Relaxed structures: MgO

One point defect at a time was put into strained MgO: O vacancy; Mg vacancy; Li interstitial. The perfect cell has 32 atoms. Its lattice was held, and the atoms relaxed.

MgO (I4/mmm), under -1.2% of biaxial strain in the (001) plane, relaxed in PBE (VASP):
{"group": "I4/mmm", "cell": {"a": 2.967, "c": 4.282}, "sites": [["Mg", "2a", 0, 0, 0], ["O", "2b", 0, 0, 0.5]]}

A neutral O vacancy in MgO (I4/mmm), under -1.2% of biaxial strain in the (001) plane, 32-atom cell, relaxed in PBE (VASP):
{"group": "I4/mmm", "cell": {"a": 8.392, "c": 8.564}, "sites": [["Mg", "4d", 0, 0.5, 0.25], ["Mg", "4e", 0, 0, 0.2475], ["Mg", "8f", 0.25, 0.25, 0.25], ["Mg", "8i", 0, 0.2504, 0], ["Mg", "8j", 0, 0.2504, 0.5], ["O", "2a", 0, 0, 0], ["O", "4c", 0, 0.5, 0], ["O", "8h", 0.2497, 0.2497, 0], ["O", "16n", 0, 0.2505, 0.2491]]}

A neutral Mg vacancy in MgO (I4/mmm), under -1.2% of biaxial strain in the (001) plane, 32-atom cell, spin-polarized, relaxed in PBE (VASP):
{"group": "I4/mmm", "cell": {"a": 8.392, "c": 8.564}, "sites": [["Mg", "2b", 0, 0, 0.5], ["Mg", "4c", 0, 0.5, 0], ["Mg", "8h", 0.2455, 0.2455, 0], ["Mg", "16n", 0, 0.2454, 0.2449], ["O", "4d", 0, 0.5, 0.25], ["O", "4e", 0, 0, 0.2634], ["O", "8f", 0.25, 0.25, 0.25], ["O", "8i", 0, 0.2604, 0], ["O", "8j", 0, 0.2505, 0.5]]}

A neutral Li interstitial in MgO (I4/mmm), under -1.2% of biaxial strain in the (001) plane, 32-atom cell, spin-polarized, relaxed in PBE (VASP):
{"group": "I-42m", "cell": {"a": 8.392, "c": 8.564}, "sites": [["Li", "2a", 0, 0, 0], ["Mg", "8i", 0.1227, 0.1227, 0.6247], ["Mg", "8i", 0.1409, 0.1409, 0.1454], ["Mg", "16j", 0.1216, 0.3735, 0.8784], ["O", "8i", 0.1212, 0.1212, 0.876], ["O", "8i", 0.1273, 0.1273, 0.3795], ["O", "16j", 0.1216, 0.3731, 0.627]]}
